Relaxed structures: BaPt4In

One point defect at a time was put into BaPt4In: In vacancy; Ba vacancy; Pt vacancy. The perfect cell has 24 atoms. Its lattice was held, and the atoms relaxed.

BaPt4In (F-43m), relaxed in r2SCAN+SOC:
{"group": "F-43m", "cell": {"a": 7.79}, "sites": [["Ba", "4a", 0, 0, 0], ["In", "4d", 0.25, 0.25, 0.75], ["Pt", "16e", 0.124, 0.124, 0.376]]}

A neutral In vacancy in BaPt4In (F-43m), 24-atom cell, relaxed in r2SCAN:
{"group": "P-43m", "cell": {"a": 7.797}, "sites": [["Ba", "4e", 0.2699, 0.2699, 0.7301], ["In", "3d", 0, 0, 0.5], ["Pt", "4e", 0.1227, 0.1227, 0.1227], ["Pt", "12i", 0.1147, 0.3667, 0.3667]]}

A neutral In vacancy in BaPt4In (F-43m), 24-atom cell, relaxed in PBEsol:
{"group": "P-43m", "cell": {"a": 7.724}, "sites": [["Ba", "4e", 0.2675, 0.2675, 0.7325], ["In", "3d", 0, 0, 0.5], ["Pt", "4e", 0.1234, 0.1234, 0.1234], ["Pt", "12i", 0.1166, 0.3683, 0.3683]]}

A neutral In vacancy in BaPt4In (F-43m), 24-atom cell, relaxed in r2SCAN+SOC:
{"group": "P-43m", "cell": {"a": 7.79}, "sites": [["Ba", "4e", 0.271, 0.271, 0.729], ["In", "3d", 0, 0, 0.5], ["Pt", "4e", 0.1225, 0.1225, 0.1225], ["Pt", "12i", 0.1134, 0.3658, 0.3658]]}

A neutral Ba vacancy in BaPt4In (F-43m), 24-atom cell, relaxed in r2SCAN:
{"group": "P-43m", "cell": {"a": 7.797}, "sites": [["Ba", "3c", 0, 0.5, 0.5], ["In", "4e", 0.1833, 0.1833, 0.8167], ["Pt", "4e", 0.376, 0.376, 0.376], ["Pt", "12i", 0.1233, 0.1233, 0.3724]]}

A neutral Ba vacancy in BaPt4In (F-43m), 24-atom cell, relaxed in PBEsol:
{"group": "P-43m", "cell": {"a": 7.724}, "sites": [["Ba", "3c", 0, 0.5, 0.5], ["In", "4e", 0.1895, 0.1895, 0.8105], ["Pt", "4e", 0.3761, 0.3761, 0.3761], ["Pt", "12i", 0.124, 0.124, 0.3735]]}

A neutral Ba vacancy in BaPt4In (F-43m), 24-atom cell, relaxed in r2SCAN+SOC:
{"group": "P-43m", "cell": {"a": 7.79}, "sites": [["Ba", "3c", 0, 0.5, 0.5], ["In", "4e", 0.1806, 0.1806, 0.8194], ["Pt", "4e", 0.3761, 0.3761, 0.3761], ["Pt", "12i", 0.1232, 0.1232, 0.3722]]}

A neutral Pt vacancy in BaPt4In (F-43m), 24-atom cell, relaxed in r2SCAN:
{"group": "R3m", "cell": {"a": 11.026, "c": 13.504}, "sites": [["Ba", "3a", 0, 0, 0.0169], ["Ba", "9b", 0.1785, 0.3569, 0.3263], ["In", "3a", 0, 0, 0.2692], ["In", "9b", 0.1748, 0.3497, 0.5711], ["Pt", "9b", 0.0816, 0.1631, 0.8079], ["Pt", "9b", 0.1606, 0.0803, 0.4521], ["Pt", "9b", 0.1717, 0.3433, 0.9583], ["Pt", "18c", 0.0785, 0.4103, 0.7904]]}

A neutral Pt vacancy in BaPt4In (F-43m), 24-atom cell, relaxed in PBEsol:
{"group": "R3m", "cell": {"a": 10.924, "c": 13.379}, "sites": [["Ba", "3a", 0, 0, 0.0125], ["Ba", "9b", 0.1766, 0.3531, 0.328], ["In", "3a", 0, 0, 0.2638], ["In", "9b", 0.1727, 0.3453, 0.5734], ["Pt", "9b", 0.0819, 0.1637, 0.8051], ["Pt", "9b", 0.1613, 0.0806, 0.4534], ["Pt", "9b", 0.1709, 0.3417, 0.9584], ["Pt", "18c", 0.0802, 0.4123, 0.7907]]}

A neutral Pt vacancy in BaPt4In (F-43m), 24-atom cell, relaxed in r2SCAN+SOC:
{"group": "R3m", "cell": {"a": 11.016, "c": 13.492}, "sites": [["Ba", "3a", 0, 0, 0.017], ["Ba", "9b", 0.1786, 0.3573, 0.3264], ["In", "3a", 0, 0, 0.2691], ["In", "9b", 0.1748, 0.3495, 0.5711], ["Pt", "9b", 0.0816, 0.1632, 0.8083], ["Pt", "9b", 0.1606, 0.0803, 0.452], ["Pt", "9b", 0.1718, 0.3436, 0.9582], ["Pt", "18c", 0.0785, 0.4102, 0.7903]]}
